Trigonal Sc2NaCuO4 from first principles

This crystal was derived from ScCuO2 (R-3m) by making a 1 + 1 superlattice of Cu and Na (0001) planes.

We optimised the atoms and lattice with plane-wave HSE06 in VASP, keeping the symmetry. We then ran TASK (VASP) on the result. For comparison we relaxed it with r2SCAN (VASP) and the machine-learned potential SevenNet-l3i5.

Computing times, on virtual CPUs of a shared Intel Xeon server
Method | k-points | One run
HSE06 (VASP) | 4×4×4 | 9.8 min on 16 CPUs
r2SCAN (VASP) | 9×9×9 | 2.7 min on 6 CPUs
TASK (VASP) | 9×9×9 | 18 min on 1 CPU
SevenNet-l3i5 | n/a | 1.4 s on 1 CPU
One run is the wall time to compute the 8-atom cell from scratch, at fixed geometry with those k-points, plus any analysis of its bands, orbitals and charges, which differs between methods. Semilocal runs correct the energies, forces and stresses of HSE06 (VASP) for a coarse k-mesh, and a single run's time leaves them out.

A machine-learned potential finds that this structure, once disturbed, distorts and gains at least 79 meV per atom. TASK is a meta-GGA for band gaps, whose exchange depends strongly on the kinetic energy density, with LDA correlation. The HSE06 k-mesh is coarse, which can put its gap about 0.1 eV off.

The crystal is trigonal (R-3m). Its primitive cell in POSCAR format:
Sc2NaCuO4
1.0
1.6125 -2.7929 0
-3.225 0 0
1.6125 0.931 -12.0164
O Sc Na Cu
4 2 1 1
Direct
0.9417 0.8834 0.825
0.449 0.8981 0.3471
0.551 0.1019 0.6529
0.0583 0.1166 0.175
0.2457 0.4914 0.7371
0.7543 0.5086 0.2629
0 0 0
0.5 0 0.5

Sc has 6 O at 2.12 to 2.14 Å.

Method | Band gap (eV) | Formation energy (eV/atom) | Volume per atom (Å³) | Harmonic-mean electron mass (m_e)
HSE06 | 1.75 | −2.663 | 13.53 | n/a
r2SCAN | 0.80 | −2.743 | 13.53 | 0.988
SevenNet-l3i5 | n/a | −2.495 | 13.79 | n/a
TASK | 2.52 | n/a | n/a | n/a

In HSE06 the gap is indirect. mBJ in the program VASP has no result, as it failed a test of convergence.

At 0 K, SevenNet-l3i5 finds it unstable against strain.